Relaxed structures: Pd4In3

A uniaxial stress strained Pd4In3 along [1-100]. Positive strain is tensile. The atoms and the rest of the lattice relaxed, so that the only stress is the imposed one.

Pd4In3 (R-3), relaxed in PBEsol:
{"group": "R-3", "cell": {"a": 12.091, "c": 5.573}, "sites": [["In", "18f", 0.0451, 0.224, 0.7004], ["Pd", "3a", 0, 0, 0], ["Pd", "3b", 0, 0, 0.5], ["Pd", "18f", 0.0493, 0.2533, 0.1899]]}

Pd4In3 (R-3), relaxed in HSE06:
{"group": "R-3", "cell": {"a": 12.173, "c": 5.623}, "sites": [["In", "18f", 0.0447, 0.2235, 0.6997], ["Pd", "3a", 0, 0, 0], ["Pd", "3b", 0, 0, 0.5], ["Pd", "18f", 0.049, 0.2533, 0.188]]}

Pd4In3 (R-3), +0.75% uniaxial strain along [1-100], relaxed in r2SCAN:
{"group": "P-1", "cell": {"a": 5.608, "b": 7.23, "c": 7.276, "alpha": 113.13, "beta": 105.34, "gamma": 104.32}, "sites": [["In", "2i", 0.1214, 0.8657, 0.5967], ["In", "2i", 0.2523, 0.7323, 0.1338], ["In", "2i", 0.4753, 0.5969, 0.7314], ["Pd", "1a", 0, 0, 0], ["Pd", "1d", 0.5, 0, 0], ["Pd", "2i", 0.0653, 0.4581, 0.3031], ["Pd", "2i", 0.2411, 0.3015, 0.8452], ["Pd", "2i", 0.3941, 0.1567, 0.4588]]}

Pd4In3 (R-3), +0.75% uniaxial strain along [1-100], relaxed in PBEsol:
{"group": "P-1", "cell": {"a": 5.568, "b": 7.187, "c": 7.227, "alpha": 113.16, "beta": 105.29, "gamma": 104.31}, "sites": [["In", "2i", 0.1212, 0.866, 0.5967], ["In", "2i", 0.252, 0.7319, 0.1335], ["In", "2i", 0.4751, 0.5967, 0.7309], ["Pd", "1a", 0, 0, 0], ["Pd", "1d", 0.5, 0, 0], ["Pd", "2i", 0.0649, 0.4581, 0.3033], ["Pd", "2i", 0.2418, 0.3017, 0.8456], ["Pd", "2i", 0.3945, 0.1563, 0.4586]]}

Pd4In3 (R-3), +0.75% uniaxial strain along [1-100], relaxed in HSE06:
{"group": "P-1", "cell": {"a": 5.618, "b": 7.231, "c": 7.284, "alpha": 113.1, "beta": 105.42, "gamma": 104.32}, "sites": [["In", "2i", 0.1224, 0.8656, 0.5969], ["In", "2i", 0.2532, 0.7328, 0.1339], ["In", "2i", 0.4751, 0.5972, 0.7319], ["Pd", "1a", 0, 0, 0], ["Pd", "1d", 0.5, 0, 0], ["Pd", "2i", 0.0666, 0.4579, 0.303], ["Pd", "2i", 0.2395, 0.3014, 0.8449], ["Pd", "2i", 0.3925, 0.1568, 0.4586]]}

Pd4In3 (R-3), +1.5% uniaxial strain along [1-100], relaxed in r2SCAN:
{"group": "P-1", "cell": {"a": 5.604, "b": 7.194, "c": 7.28, "alpha": 112.65, "beta": 105.73, "gamma": 103.77}, "sites": [["In", "2i", 0.1222, 0.8654, 0.5961], ["In", "2i", 0.2503, 0.7331, 0.1335], ["In", "2i", 0.4738, 0.5963, 0.7314], ["Pd", "1a", 0, 0, 0], ["Pd", "1d", 0.5, 0, 0], ["Pd", "2i", 0.0669, 0.4586, 0.3037], ["Pd", "2i", 0.2432, 0.3002, 0.8455], ["Pd", "2i", 0.3942, 0.1581, 0.4596]]}

Pd4In3 (R-3), +1.5% uniaxial strain along [1-100], relaxed in PBEsol:
{"group": "P-1", "cell": {"a": 5.564, "b": 7.147, "c": 7.225, "alpha": 112.7, "beta": 105.67, "gamma": 103.65}, "sites": [["In", "2i", 0.1219, 0.8658, 0.5961], ["In", "2i", 0.25, 0.7327, 0.1332], ["In", "2i", 0.4727, 0.5958, 0.7307], ["Pd", "1a", 0, 0, 0], ["Pd", "1d", 0.5, 0, 0], ["Pd", "2i", 0.0672, 0.4586, 0.304], ["Pd", "2i", 0.2438, 0.3006, 0.8464], ["Pd", "2i", 0.3947, 0.1578, 0.4593]]}

Pd4In3 (R-3), +1.5% uniaxial strain along [1-100], relaxed in HSE06:
{"group": "P-1", "cell": {"a": 5.612, "b": 7.199, "c": 7.289, "alpha": 112.61, "beta": 105.78, "gamma": 103.84}, "sites": [["In", "2i", 0.1232, 0.8653, 0.5963], ["In", "2i", 0.2513, 0.7335, 0.1337], ["In", "2i", 0.474, 0.5968, 0.7321], ["Pd", "1a", 0, 0, 0], ["Pd", "1d", 0.5, 0, 0], ["Pd", "2i", 0.0677, 0.4581, 0.3035], ["Pd", "2i", 0.2415, 0.3001, 0.845], ["Pd", "2i", 0.3926, 0.1581, 0.4593]]}

Pd4In3 (R-3), +2.25% uniaxial strain along [1-100], relaxed in r2SCAN:
{"group": "P-1", "cell": {"a": 5.609, "b": 7.086, "c": 7.224, "alpha": 113.37, "beta": 101.88, "gamma": 104.21}, "sites": [["In", "2i", 0.115, 0.5998, 0.8667], ["In", "2i", 0.2503, 0.1346, 0.7359], ["In", "2i", 0.4549, 0.7259, 0.5884], ["Pd", "1a", 0, 0, 0], ["Pd", "1d", 0.5, 0, 0], ["Pd", "2i", 0.0787, 0.3024, 0.4623], ["Pd", "2i", 0.2461, 0.8545, 0.3028], ["Pd", "2i", 0.4027, 0.4571, 0.1606]]}

Pd4In3 (R-3), +2.25% uniaxial strain along [1-100], relaxed in PBEsol:
{"group": "P-1", "cell": {"a": 5.573, "b": 7.009, "c": 7.178, "alpha": 113.56, "beta": 101.48, "gamma": 103.96}, "sites": [["In", "2i", 0.114, 0.5992, 0.8668], ["In", "2i", 0.2505, 0.135, 0.736], ["In", "2i", 0.4501, 0.7241, 0.5865], ["Pd", "1a", 0, 0, 0], ["Pd", "1d", 0.5, 0, 0], ["Pd", "2i", 0.0805, 0.3013, 0.4612], ["Pd", "2i", 0.247, 0.8569, 0.3031], ["Pd", "2i", 0.4034, 0.456, 0.1604]]}

Pd4In3 (R-3), +2.25% uniaxial strain along [1-100], relaxed in HSE06:
{"group": "P-1", "cell": {"a": 5.612, "b": 7.144, "c": 7.227, "alpha": 113.02, "beta": 102.59, "gamma": 104.61}, "sites": [["In", "2i", 0.1178, 0.5998, 0.8664], ["In", "2i", 0.2508, 0.134, 0.7355], ["In", "2i", 0.4618, 0.7284, 0.5917], ["Pd", "1a", 0, 0, 0], ["Pd", "1d", 0.5, 0, 0], ["Pd", "2i", 0.0761, 0.3035, 0.4623], ["Pd", "2i", 0.2438, 0.8508, 0.3018], ["Pd", "2i", 0.3993, 0.4582, 0.1599]]}

Pd4In3 (R-3), +2.25% uniaxial strain along [1-100], other dimensions held, relaxed in r2SCAN:
{"group": "P-1", "cell": {"a": 5.614, "b": 7.308, "c": 7.308, "alpha": 112.7, "beta": 104.84, "gamma": 104.84}, "sites": [["In", "2i", 0.1157, 0.6002, 0.8649], ["In", "2i", 0.2467, 0.1341, 0.7359], ["In", "2i", 0.4843, 0.7351, 0.6002], ["Pd", "1a", 0, 0, 0], ["Pd", "1d", 0.5, 0, 0], ["Pd", "2i", 0.0593, 0.3026, 0.4638], ["Pd", "2i", 0.2469, 0.8407, 0.2987], ["Pd", "2i", 0.4033, 0.4622, 0.1594]]}

Pd4In3 (R-3), +2.25% uniaxial strain along [1-100], other dimensions held, relaxed in PBEsol:
{"group": "P-1", "cell": {"a": 5.573, "b": 7.262, "c": 7.262, "alpha": 112.71, "beta": 104.82, "gamma": 104.82}, "sites": [["In", "2i", 0.1161, 0.6, 0.8655], ["In", "2i", 0.2467, 0.1334, 0.735], ["In", "2i", 0.4836, 0.7343, 0.6], ["Pd", "1a", 0, 0, 0], ["Pd", "1d", 0.5, 0, 0], ["Pd", "2i", 0.0598, 0.3035, 0.4638], ["Pd", "2i", 0.2471, 0.8416, 0.2994], ["Pd", "2i", 0.4028, 0.462, 0.1584]]}

Pd4In3 (R-3), +2.25% uniaxial strain along [1-100], other dimensions held, relaxed in HSE06:
{"group": "P-1", "cell": {"a": 5.623, "b": 7.313, "c": 7.313, "alpha": 112.69, "beta": 104.85, "gamma": 104.85}, "sites": [["In", "2i", 0.1173, 0.6002, 0.8648], ["In", "2i", 0.2486, 0.1343, 0.736], ["In", "2i", 0.4831, 0.7355, 0.6004], ["Pd", "1a", 0, 0, 0], ["Pd", "1d", 0.5, 0, 0], ["Pd", "2i", 0.0613, 0.3022, 0.4628], ["Pd", "2i", 0.2443, 0.8407, 0.2987], ["Pd", "2i", 0.4005, 0.4613, 0.159]]}
